Relaxed structures: TiTaGe

In TiTaGe, one Ta atom in 10 was replaced by Zr or Nb. All runs used one cell of 30 atoms, in which the atoms and the lattice relaxed.

TiTaGe (I4/mmm), relaxed in PBEsol:
{"group": "I4/mmm", "cell": {"a": 3.764, "c": 14.121}, "sites": [["Ge", "4e", 0, 0, 0.357], ["Ta", "4c", 0, 0.5, 0], ["Ti", "4e", 0, 0, 0.1734]]}

TiTaGe (I4/mmm), relaxed in HSE06:
{"group": "I4/mmm", "cell": {"a": 3.788, "c": 14.156}, "sites": [["Ge", "4e", 0, 0, 0.3575], ["Ta", "4c", 0, 0.5, 0], ["Ti", "4e", 0, 0, 0.1741]]}

TiTaGe (I4/mmm), relaxed in HSEsol:
{"group": "I4/mmm", "cell": {"a": 3.755, "c": 14.07}, "sites": [["Ge", "4e", 0, 0, 0.3573], ["Ta", "4c", 0, 0.5, 0], ["Ti", "4e", 0, 0, 0.1743]]}

Zr substituting for Ta in TiTaGe (I4/mmm), 1 in 10, relaxed in r2SCAN:
{"group": "C2/m", "cell": {"a": 11.927, "b": 14.251, "c": 8.451, "beta": 134.23}, "sites": [["Ge", "4h", 0, 0.3574, 0.5], ["Ge", "8j", 0.099, 0.1427, 0.8992], ["Ge", "8j", 0.2022, 0.3566, 0.304], ["Ta", "2a", 0, 0, 0], ["Ta", "4i", 0.1013, 0, 0.3992], ["Ta", "4i", 0.1016, 0.5, 0.4065], ["Ta", "4i", 0.1943, 0, 0.7932], ["Ta", "4i", 0.2006, 0.5, 0.8032], ["Ti", "4h", 0, 0.1742, 0.5], ["Ti", "8j", 0.1018, 0.3257, 0.9004], ["Ti", "8j", 0.1999, 0.1735, 0.2985], ["Zr", "2b", 0, 0.5, 0]]}

Zr substituting for Ta in TiTaGe (I4/mmm), 1 in 10, relaxed in PBEsol:
{"group": "C2/m", "cell": {"a": 11.74, "b": 14.172, "c": 8.337, "beta": 133.45}, "sites": [["Ge", "4h", 0, 0.3569, 0.5], ["Ge", "8j", 0.0992, 0.143, 0.8993], ["Ge", "8j", 0.2018, 0.3562, 0.3034], ["Ta", "2a", 0, 0, 0], ["Ta", "4i", 0.1012, 0, 0.3996], ["Ta", "4i", 0.1013, 0.5, 0.4054], ["Ta", "4i", 0.1954, 0, 0.7946], ["Ta", "4i", 0.2003, 0.5, 0.8025], ["Ti", "4h", 0, 0.1741, 0.5], ["Ti", "8j", 0.1015, 0.3256, 0.9004], ["Ti", "8j", 0.1999, 0.1734, 0.2986], ["Zr", "2b", 0, 0.5, 0]]}

Zr substituting for Ta in TiTaGe (I4/mmm), 1 in 10, relaxed in HSE06:
{"group": "C2/m", "cell": {"a": 11.917, "b": 14.215, "c": 8.441, "beta": 134.29}, "sites": [["Ge", "4h", 0, 0.3576, 0.5], ["Ge", "8j", 0.099, 0.1425, 0.8994], ["Ge", "8j", 0.2021, 0.3569, 0.3037], ["Ta", "2a", 0, 0, 0], ["Ta", "4i", 0.1012, 0, 0.3991], ["Ta", "4i", 0.1015, 0.5, 0.406], ["Ta", "4i", 0.1944, 0, 0.7935], ["Ta", "4i", 0.2005, 0.5, 0.8027], ["Ti", "4h", 0, 0.1751, 0.5], ["Ti", "8j", 0.1018, 0.3249, 0.9003], ["Ti", "8j", 0.2, 0.1744, 0.2988], ["Zr", "2b", 0, 0.5, 0]]}

Nb substituting for Ta in TiTaGe (I4/mmm), 1 in 10, relaxed in r2SCAN:
{"group": "C2/m", "cell": {"a": 11.919, "b": 14.203, "c": 8.441, "beta": 134.41}, "sites": [["Ge", "4h", 0, 0.3574, 0.5], ["Ge", "8j", 0.1001, 0.1426, 0.9], ["Ge", "8j", 0.2003, 0.357, 0.3004], ["Nb", "2b", 0, 0.5, 0], ["Ta", "2a", 0, 0, 0], ["Ta", "4i", 0.0999, 0.5, 0.3993], ["Ta", "4i", 0.1, 0, 0.4004], ["Ta", "4i", 0.1998, 0.5, 0.7998], ["Ta", "4i", 0.2006, 0, 0.8008], ["Ti", "4h", 0, 0.1735, 0.5], ["Ti", "8j", 0.1, 0.3264, 0.8997], ["Ti", "8j", 0.1999, 0.1733, 0.2999]]}

Nb substituting for Ta in TiTaGe (I4/mmm), 1 in 10, relaxed in PBEsol:
{"group": "C2/m", "cell": {"a": 11.821, "b": 14.127, "c": 8.373, "beta": 134.36}, "sites": [["Ge", "4g", 0, 0.143, 0], ["Ge", "8j", 0.1001, 0.357, 0.4], ["Ge", "8j", 0.2001, 0.1433, 0.8001], ["Nb", "2c", 0, 0, 0.5], ["Ta", "2d", 0, 0.5, 0.5], ["Ta", "4i", 0.0998, 0, 0.899], ["Ta", "4i", 0.1001, 0.5, 0.9005], ["Ta", "4i", 0.1998, 0, 0.2997], ["Ta", "4i", 0.2009, 0.5, 0.301], ["Ti", "4g", 0, 0.3265, 0], ["Ti", "8j", 0.1, 0.1736, 0.3997], ["Ti", "8j", 0.2, 0.3267, 0.7999]]}

Nb substituting for Ta in TiTaGe (I4/mmm), 1 in 10, relaxed in HSE06:
{"group": "C2/m", "cell": {"a": 11.825, "b": 14.162, "c": 8.387, "beta": 133.76}, "sites": [["Ge", "4h", 0, 0.3574, 0.5], ["Ge", "8j", 0.1001, 0.1426, 0.9001], ["Ge", "8j", 0.2002, 0.3572, 0.3002], ["Nb", "2b", 0, 0.5, 0], ["Ta", "2a", 0, 0, 0], ["Ta", "4i", 0.0996, 0.5, 0.3987], ["Ta", "4i", 0.1, 0, 0.4005], ["Ta", "4i", 0.1999, 0.5, 0.7995], ["Ta", "4i", 0.2011, 0, 0.8015], ["Ti", "4h", 0, 0.1742, 0.5], ["Ti", "8j", 0.1, 0.3258, 0.8996], ["Ti", "8j", 0.1999, 0.174, 0.3]]}

Nb substituting for Ta in TiTaGe (I4/mmm), 1 in 10, relaxed in HSEsol:
{"group": "C2/m", "cell": {"a": 11.71, "b": 14.074, "c": 8.31, "beta": 133.62}, "sites": [["Ge", "4h", 0, 0.3574, 0.5], ["Ge", "8j", 0.1003, 0.1427, 0.9002], ["Ge", "8j", 0.2003, 0.3571, 0.3003], ["Nb", "2b", 0, 0.5, 0], ["Ta", "2a", 0, 0, 0], ["Ta", "4i", 0.0997, 0.5, 0.3987], ["Ta", "4i", 0.0999, 0, 0.4004], ["Ta", "4i", 0.1999, 0.5, 0.7995], ["Ta", "4i", 0.2012, 0, 0.8015], ["Ti", "4h", 0, 0.1743, 0.5], ["Ti", "8j", 0.0997, 0.3257, 0.8997], ["Ti", "8j", 0.1999, 0.1742, 0.3]]}
